Relaxed structures: Rb2ThSnS4

One point defect at a time was put into Rb2ThSnS4: S vacancy (next to 1 Sn and 2 Th); S vacancy (next to 2 Sn and 1 Th). The perfect cell has 32 atoms. Its lattice was held, and the atoms relaxed.

Rb2ThSnS4 (P2/m), relaxed in PBEsol:
{"group": "P2/m", "cell": {"a": 7.334, "b": 4.199, "c": 7.838, "beta": 107.59}, "sites": [["Rb", "1a", 0, 0, 0], ["Rb", "1e", 0.5, 0.5, 0], ["S", "2m", 0.2211, 0, 0.6963], ["S", "2n", 0.2507, 0.5, 0.3026], ["Sn", "1g", 0.5, 0, 0.5], ["Th", "1f", 0, 0.5, 0.5]]}

Rb2ThSnS4 (P2/m), relaxed in r2SCAN+SOC:
{"group": "P2/m", "cell": {"a": 7.406, "b": 4.243, "c": 7.954, "beta": 107.52}, "sites": [["Rb", "1a", 0, 0, 0], ["Rb", "1e", 0.5, 0.5, 0], ["S", "2m", 0.2203, 0, 0.6964], ["S", "2n", 0.2499, 0.5, 0.3031], ["Sn", "1g", 0.5, 0, 0.5], ["Th", "1f", 0, 0.5, 0.5]]}

A neutral S vacancy (next to 1 Sn and 2 Th) in Rb2ThSnS4 (P2/m), 32-atom cell, relaxed in HSE06:
31
Lattice="5.003 0 7.5953 -7.3966 8.4757 -0.0009 -7.3966 -8.4757 -0.0009" pbc="T T T"
Rb -7.218 -4.203 0.061
Rb -11.114 -2.052 0.051
Rb -11.114 2.052 0.051
Rb -7.218 4.203 0.061
S -2.297 -4.259 2.238
S -2.297 4.259 2.238
S -6.372 -6.507 2.27
S -6.244 -1.981 2.295
S -9.608 0 2.291
S -2.454 0 2.325
S -6.244 1.981 2.295
S -6.372 6.507 2.27
Th -1.27 -2.173 3.723
Sn -5.085 0 3.7
Th -1.27 2.173 3.723
Th -8.58 -2.09 3.782
Th -8.58 2.09 3.782
Sn -4.681 -4.28 3.938
Sn 1.718 0 3.871
Sn -4.681 4.28 3.938
S -7.386 -4.292 5.221
S -7.386 4.292 5.221
S -3.452 -2.234 5.339
S -7.502 0 5.324
S -3.452 2.234 5.339
S -3.419 -6.133 5.362
S -3.419 6.133 5.362
Rb 1.358 -2.143 7.543
Rb 4.839 0 7.503
Rb 1.358 2.143 7.543
Rb -2.378 0 7.551

A neutral S vacancy (next to 1 Sn and 2 Th) in Rb2ThSnS4 (P2/m), 32-atom cell, relaxed in PBEsol:
31
Lattice="4.9624 0 7.4732 -7.3338 8.3988 -0.0027 -7.3338 -8.3988 -0.0027" pbc="T T T"
Rb -7.223 -4.171 0.029
Rb -11.007 -2.042 0.038
Rb -11.007 2.042 0.038
Rb -7.223 4.171 0.029
S -6.27 -6.374 2.247
S -2.302 -4.206 2.213
S -9.527 0 2.225
S -2.302 4.206 2.213
S -6.27 6.374 2.247
S -6.173 -2.029 2.269
S -2.397 0 2.286
S -6.173 2.029 2.269
Th -8.519 -2.073 3.719
Th -1.246 -2.148 3.68
Sn -4.963 0 3.697
Th -8.519 2.073 3.719
Th -1.246 2.148 3.68
Sn -4.751 -4.239 3.809
Sn 1.882 0 3.818
Sn -4.751 4.239 3.809
S -3.441 -6.151 5.249
S -7.331 -4.239 5.156
S -3.445 -2.149 5.244
S -7.399 0 5.235
S -3.445 2.149 5.244
S -7.331 4.239 5.156
S -3.441 6.151 5.249
Rb 1.336 -2.118 7.431
Rb -2.298 0 7.449
Rb 4.86 0 7.411
Rb 1.336 2.118 7.431

A neutral S vacancy (next to 1 Sn and 2 Th) in Rb2ThSnS4 (P2/m), 32-atom cell, relaxed in r2SCAN:
31
Lattice="5.0098 0 7.5849 -7.4067 8.4916 -0.001 -7.4067 -8.4916 -0.001" pbc="T T T"
Rb -11.13 -2.058 0.045
Rb -11.13 2.058 0.045
Rb -7.198 -4.217 0.076
Rb -7.198 4.217 0.076
S -2.29 -4.263 2.217
S -2.29 4.263 2.217
S -6.377 -6.539 2.267
S -6.248 -1.973 2.282
S -9.635 0 2.281
S -2.474 0 2.317
S -6.248 1.973 2.282
S -6.377 6.539 2.267
Th -1.275 -2.173 3.717
Sn -5.095 0 3.698
Th -1.275 2.173 3.717
Th -8.594 -2.095 3.772
Th -8.594 2.095 3.772
Sn -4.692 -4.287 3.936
Sn 1.699 0 3.891
Sn -4.692 4.287 3.936
S -7.38 -4.3 5.214
S -7.38 4.3 5.214
S -3.462 -2.253 5.346
S -7.522 0 5.326
S -3.462 2.253 5.346
S -3.422 -6.132 5.363
S -3.422 6.132 5.363
Rb 1.36 -2.144 7.53
Rb -2.393 0 7.524
Rb 4.824 0 7.482
Rb 1.36 2.144 7.53

A neutral S vacancy (next to 1 Sn and 2 Th) in Rb2ThSnS4 (P2/m), 32-atom cell, relaxed in r2SCAN+SOC:
31
Lattice="5.01 0 7.586 -7.4058 8.4861 -0.0017 -7.4058 -8.4861 -0.0017" pbc="T T T"
Rb -11.129 -2.056 0.044
Rb -11.129 2.056 0.044
Rb -7.195 -4.214 0.076
Rb -7.195 4.214 0.076
S -2.288 -4.26 2.217
S -2.288 4.26 2.217
S -6.377 -6.537 2.265
S -6.248 -1.97 2.28
S -9.636 0 2.281
S -2.474 0 2.318
S -6.248 1.97 2.28
S -6.377 6.537 2.265
Th -1.274 -2.171 3.718
Sn -5.097 0 3.696
Th -1.274 2.171 3.718
Th -8.592 -2.094 3.771
Th -8.592 2.094 3.771
Sn -4.686 -4.285 3.937
Sn 1.692 0 3.893
Sn -4.686 4.285 3.937
S -7.379 -4.296 5.213
S -7.379 4.296 5.213
S -3.46 -2.253 5.346
S -7.523 0 5.327
S -3.46 2.253 5.346
S -3.42 -6.127 5.363
S -3.42 6.127 5.363
Rb 1.361 -2.143 7.531
Rb -2.395 0 7.523
Rb 4.822 0 7.483
Rb 1.361 2.143 7.531

A neutral S vacancy (next to 2 Sn and 1 Th) in Rb2ThSnS4 (P2/m), 32-atom cell, relaxed in HSE06:
31
Lattice="5.003 0 7.5953 -7.3966 8.4757 -0.0009 -7.3966 -8.4757 -0.0009" pbc="T T T"
Rb -7.345 0.016 0.042
Rb -7.345 4.222 0.042
Rb -3.756 2.119 0.063
S -2.32 -4.264 2.314
S -6.286 -2.1 2.303
S -9.717 0.026 2.314
S -2.274 0.043 2.28
S -6.3 2.119 2.32
S -2.274 4.194 2.28
S -6.286 6.337 2.303
Th -8.559 2.119 3.742
Sn -5.012 -8.099 3.751
Sn -5.012 -4.614 3.751
Th -8.604 -2.131 3.792
Th -1.207 -2.107 3.792
Sn -4.953 -0.171 3.795
Sn -4.953 4.409 3.795
Th -1.364 2.119 3.928
S -3.617 -6.357 5.303
S -7.42 -4.292 5.255
S -3.443 -1.977 5.32
S -7.428 -0.013 5.288
S -0.023 0.054 5.256
S -7.428 4.251 5.288
S -3.443 6.215 5.32
S -3.502 2.119 5.395
Rb -2.405 -4.168 7.533
Rb -2.405 8.405 7.533
Rb -6.048 -2.13 7.573
Rb 1.349 -2.108 7.573
Rb -5.996 2.119 7.555

A neutral S vacancy (next to 2 Sn and 1 Th) in Rb2ThSnS4 (P2/m), 32-atom cell, relaxed in PBEsol:
31
Lattice="4.9624 0 7.4732 -7.3338 8.3988 -0.0027 -7.3338 -8.3988 -0.0027" pbc="T T T"
Rb -7.288 0.009 0.043
Rb -3.708 2.1 0.028
Rb -7.288 4.19 0.043
S -2.29 0.044 2.243
S -2.29 4.155 2.243
S -2.325 -4.221 2.271
S -6.212 -2.112 2.264
S -9.659 0.022 2.269
S -6.218 2.1 2.283
S -6.212 6.312 2.264
Sn -4.942 -8.093 3.675
Sn -4.942 -4.506 3.675
Th -8.527 -2.111 3.731
Th -1.193 -2.088 3.734
Sn -4.883 -0.116 3.736
Th -8.501 2.1 3.703
Sn -4.883 4.315 3.736
Th -1.322 2.1 3.84
S -3.556 -6.299 5.228
S -7.362 -4.243 5.173
S -3.432 -1.985 5.238
S -7.357 -0.008 5.205
S -0.029 0.043 5.175
S -7.357 4.207 5.205
S -3.432 6.184 5.238
S -3.494 2.1 5.283
Rb -2.381 -4.145 7.421
Rb -6.003 -2.113 7.442
Rb 1.331 -2.086 7.445
Rb -5.972 2.1 7.445
Rb -2.381 8.344 7.421

A neutral S vacancy (next to 2 Sn and 1 Th) in Rb2ThSnS4 (P2/m), 32-atom cell, relaxed in r2SCAN:
31
Lattice="5.0098 0 7.5849 -7.4067 8.4916 -0.001 -7.4067 -8.4916 -0.001" pbc="T T T"
Rb -7.344 0.021 0.042
Rb -7.344 4.225 0.042
Rb -3.765 2.123 0.063
S -2.32 -4.272 2.297
S -6.29 -2.098 2.294
S -9.727 0.026 2.296
S -2.281 0.042 2.267
S -6.302 2.123 2.319
S -2.281 4.203 2.267
S -6.29 6.344 2.294
Sn -5.039 -8.114 3.741
Sn -5.039 -4.623 3.741
Th -8.577 2.123 3.74
Th -8.617 -2.131 3.783
Th -1.211 -2.115 3.784
Sn -4.961 -0.166 3.794
Sn -4.961 4.412 3.794
Th -1.361 2.123 3.913
S -3.637 -6.369 5.297
S -7.42 -4.3 5.251
S -3.448 -1.978 5.322
S -7.434 -0.011 5.29
S -0.014 0.055 5.252
S -7.434 4.257 5.29
S -3.448 6.224 5.322
S -3.504 2.123 5.394
Rb -2.406 -4.179 7.525
Rb -6.007 2.123 7.549
Rb -2.406 8.424 7.525
Rb -6.054 -2.136 7.563
Rb 1.352 -2.11 7.564

A neutral S vacancy (next to 2 Sn and 1 Th) in Rb2ThSnS4 (P2/m), 32-atom cell, relaxed in r2SCAN+SOC:
31
Lattice="5.01 0 7.586 -7.4058 8.4861 -0.0017 -7.4058 -8.4861 -0.0017" pbc="T T T"
Rb -7.343 0.02 0.041
Rb -7.343 4.223 0.041
Rb -3.764 2.122 0.064
S -2.318 -4.268 2.297
S -6.29 -2.097 2.294
S -9.724 0.025 2.295
S -2.277 0.043 2.268
S -6.301 2.122 2.317
S -2.277 4.2 2.268
S -6.29 6.34 2.294
Sn -5.04 -8.108 3.74
Sn -5.04 -4.621 3.74
Th -8.576 2.122 3.738
Th -8.617 -2.129 3.783
Th -1.211 -2.114 3.785
Sn -4.962 -0.167 3.794
Sn -4.962 4.41 3.794
Th -1.36 2.122 3.915
S -3.634 -6.365 5.296
S -7.419 -4.297 5.252
S -3.448 -1.979 5.322
S -7.433 -0.011 5.289
S -0.014 0.054 5.253
S -7.433 4.254 5.289
S -3.448 6.222 5.322
S -3.504 2.122 5.396
Rb -2.404 -4.177 7.526
Rb -6.005 2.122 7.548
Rb -2.404 8.42 7.526
Rb -6.052 -2.136 7.563
Rb 1.354 -2.108 7.565
